Relaxed structures: In3AlAs2Sb2

Films of In3AlAs2Sb2 with (11-20) faces were cut to different thicknesses. Each has the bulk's composition, and bare surfaces. Indices refer to the conventional cell of the ordered crystal (P3m1). The in-plane lattice was held at the bulk's, and all atoms relaxed.

The (11-20) surface of In3AlAs2Sb2 (P3m1), 4.4 Å film, relaxed in r2SCAN:
16
Lattice="14.5165 0 0 0 7.6047 0 0 0 15.1881" pbc="T T F"
Sb 4.607 1.187 6.021
Sb 8.392 6.315 6.045
As 12.097 1.158 6.355
As 0.857 6.531 6.629
In 7.153 0.949 7.195
In 10.933 6.589 7.203
Al 14.307 0.987 7.293
In 3.336 6.704 7.388
In 3.336 2.901 7.801
Al 14.307 4.789 7.895
In 10.933 2.787 7.985
In 7.153 4.751 7.993
As 0.857 2.728 8.56
As 12.097 4.96 8.834
Sb 8.392 2.513 9.143
Sb 4.607 4.989 9.167

The (11-20) surface of In3AlAs2Sb2 (P3m1), 4.4 Å film, relaxed in PBEsol:
16
Lattice="14.418 0 0 0 7.5799 0 0 0 15.1881" pbc="T T F"
Sb 4.578 1.157 6.027
Sb 8.34 6.328 6.043
As 12.011 1.151 6.326
As 0.85 6.508 6.575
In 7.102 0.959 7.226
In 10.863 6.569 7.224
Al 14.213 0.988 7.303
In 3.307 6.66 7.395
In 3.307 2.87 7.793
Al 14.213 4.778 7.885
In 10.863 2.779 7.964
In 7.102 4.749 7.962
As 0.85 2.718 8.613
As 12.011 4.941 8.863
Sb 8.34 2.538 9.145
Sb 4.578 4.947 9.161

The (11-20) surface of In3AlAs2Sb2 (P3m1), 6.6 Å film, relaxed in r2SCAN:
24
Lattice="14.5165 0 0 0 7.6047 0 0 0 17.3763" pbc="T T F"
Sb 4.425 1.496 6.081
Sb 8.344 6.065 6.08
As 12.094 1.408 6.356
As 0.686 6.302 6.542
In 7.076 0.851 6.776
In 3.231 6.72 6.874
In 10.961 6.718 6.891
Al 14.317 0.891 7.126
In 3.543 2.354 8.688
Sb 8.391 2.484 8.688
In 11.299 2.454 8.688
As 0.81 2.582 8.688
Sb 4.594 5.029 8.688
As 12.064 5.06 8.688
Al 0.058 5.192 8.688
In 7.503 5.199 8.688
Al 14.317 0.891 10.251
In 3.231 6.72 10.503
In 10.961 6.718 10.486
In 7.076 0.851 10.6
As 0.686 6.302 10.835
As 12.094 1.408 11.021
Sb 4.425 1.496 11.295
Sb 8.344 6.065 11.296

The (11-20) surface of In3AlAs2Sb2 (P3m1), 6.6 Å film, relaxed in PBEsol:
24
Lattice="14.418 0 0 0 7.5799 0 0 0 17.3763" pbc="T T F"
Sb 4.4 1.493 6.095
Sb 8.282 6.043 6.09
As 11.997 1.413 6.343
As 0.678 6.271 6.523
In 7.031 0.843 6.814
In 3.212 6.704 6.903
In 10.883 6.703 6.915
Al 14.213 0.88 7.146
In 3.511 2.315 8.688
In 11.238 2.43 8.688
Sb 8.346 2.498 8.688
As 0.804 2.589 8.688
Sb 4.563 4.988 8.688
As 11.989 5.037 8.688
Al 0.079 5.196 8.688
In 7.448 5.207 8.688
Al 14.213 0.88 10.231
In 3.212 6.704 10.474
In 10.883 6.703 10.461
In 7.031 0.843 10.562
As 0.678 6.271 10.854
As 11.997 1.413 11.034
Sb 4.4 1.493 11.281
Sb 8.282 6.043 11.286

The (11-20) surface of In3AlAs2Sb2 (P3m1), 8.8 Å film, relaxed in r2SCAN:
32
Lattice="14.5165 0 0 0 7.6047 0 0 0 19.5644" pbc="T T F"
Sb 4.418 1.424 5.948
Sb 8.374 6.127 5.986
As 12.077 1.358 6.397
As 0.667 6.35 6.685
In 7.038 0.829 6.811
In 10.927 6.709 7.035
In 3.198 6.774 7.009
Al 14.249 0.897 7.309
In 3.496 2.43 8.456
In 7.393 5.143 8.466
In 11.199 2.502 8.604
Sb 8.334 2.495 8.677
As 0.803 2.591 8.744
Sb 4.541 5.042 8.726
As 12.07 5.041 8.743
Al 0.058 5.125 8.731
Sb 4.541 1.239 10.839
As 12.07 1.239 10.821
Al 0.058 1.323 10.834
As 0.803 6.393 10.821
Sb 8.334 6.297 10.887
In 11.199 6.305 10.96
In 7.393 1.34 11.098
In 3.496 6.232 11.108
Al 14.249 4.699 12.255
In 10.927 2.907 12.529
In 3.198 2.972 12.555
In 7.038 4.632 12.753
As 0.667 2.548 12.879
As 12.077 5.16 13.167
Sb 8.374 2.325 13.578
Sb 4.418 5.226 13.616

The (11-20) surface of In3AlAs2Sb2 (P3m1), 8.8 Å film, relaxed in PBEsol:
32
Lattice="14.418 0 0 0 7.5799 0 0 0 19.5644" pbc="T T F"
Sb 4.398 1.41 5.959
Sb 8.321 6.108 5.999
As 11.978 1.361 6.395
As 0.653 6.325 6.672
In 6.991 0.813 6.857
In 10.848 6.696 7.075
In 3.173 6.764 7.051
Al 14.135 0.885 7.352
In 3.48 2.407 8.452
In 7.34 5.139 8.467
In 11.123 2.486 8.614
Sb 8.275 2.5 8.694
As 0.808 2.598 8.75
Sb 4.509 5.014 8.742
Al 0.08 5.119 8.739
As 11.996 5.015 8.752
Sb 4.509 1.224 10.823
As 11.996 1.225 10.812
Al 0.08 1.329 10.825
As 0.808 6.388 10.815
Sb 8.275 6.29 10.871
In 11.123 6.276 10.95
In 7.34 1.349 11.097
In 3.48 6.197 11.112
Al 14.135 4.675 12.212
In 10.848 2.906 12.49
In 3.173 2.974 12.513
In 6.991 4.603 12.708
As 0.653 2.535 12.892
As 11.978 5.151 13.17
Sb 8.321 2.318 13.565
Sb 4.398 5.2 13.606

The (11-20) surface of In3AlAs2Sb2 (P3m1), 10.9 Å film, relaxed in r2SCAN:
40
Lattice="14.5165 0 0 0 7.6047 0 0 0 21.7526" pbc="T T F"
Sb 4.376 1.46 5.959
Sb 8.372 6.114 5.975
As 12.079 1.387 6.44
In 7.015 0.822 6.732
As 0.626 6.344 6.745
In 3.164 6.779 6.931
In 10.916 6.733 7.021
Al 14.227 0.893 7.376
In 3.459 2.425 8.496
In 7.397 5.143 8.468
Sb 8.338 2.5 8.559
Sb 4.544 5.023 8.576
In 11.199 2.498 8.668
As 12.054 5.037 8.722
As 0.782 2.596 8.824
Al 0.03 5.122 8.804
Al 0.082 1.281 10.876
Sb 4.465 1.269 10.876
In 7.299 1.294 10.876
As 12.09 1.266 10.876
As 0.771 6.347 10.876
In 3.46 6.252 10.876
Sb 8.339 6.296 10.876
In 11.19 6.337 10.876
As 0.782 2.596 12.928
Al 0.03 5.122 12.948
As 12.054 5.037 13.031
In 11.199 2.498 13.085
Sb 8.338 2.5 13.194
Sb 4.544 5.023 13.177
In 3.459 2.425 13.257
In 7.397 5.143 13.285
Al 14.227 0.893 14.376
In 10.916 6.733 14.732
In 3.164 6.779 14.822
In 7.015 0.822 15.02
As 0.626 6.344 15.007
As 12.079 1.387 15.313
Sb 4.376 1.46 15.794
Sb 8.372 6.114 15.777

The (11-20) surface of In3AlAs2Sb2 (P3m1), 10.9 Å film, relaxed in PBEsol:
40
Lattice="14.418 0 0 0 7.5799 0 0 0 21.7526" pbc="T T F"
Sb 4.355 1.456 5.982
Sb 8.314 6.089 6.001
As 11.979 1.391 6.441
As 0.608 6.316 6.738
In 6.968 0.805 6.782
In 3.137 6.772 6.971
In 10.833 6.721 7.061
Al 14.11 0.879 7.423
In 3.439 2.401 8.506
In 7.343 5.141 8.485
Sb 8.28 2.506 8.573
Sb 4.51 4.996 8.585
In 11.123 2.48 8.681
As 11.975 5.012 8.727
As 0.783 2.6 8.833
Al 0.046 5.113 8.813
Al 0.104 1.28 10.876
Sb 4.438 1.26 10.876
In 7.255 1.294 10.876
As 12.017 1.254 10.876
In 3.447 6.226 10.876
As 0.774 6.339 10.876
Sb 8.289 6.282 10.876
In 11.127 6.311 10.876
As 0.783 2.6 12.919
Al 0.046 5.113 12.94
As 11.975 5.012 13.025
In 11.123 2.48 13.071
In 3.439 2.401 13.247
Sb 8.28 2.506 13.18
Sb 4.51 4.996 13.167
In 7.343 5.141 13.267
Al 14.11 0.879 14.329
In 10.833 6.721 14.691
In 3.137 6.772 14.782
In 6.968 0.805 14.971
As 0.608 6.316 15.014
As 11.979 1.391 15.312
Sb 4.355 1.456 15.771
Sb 8.314 6.089 15.752
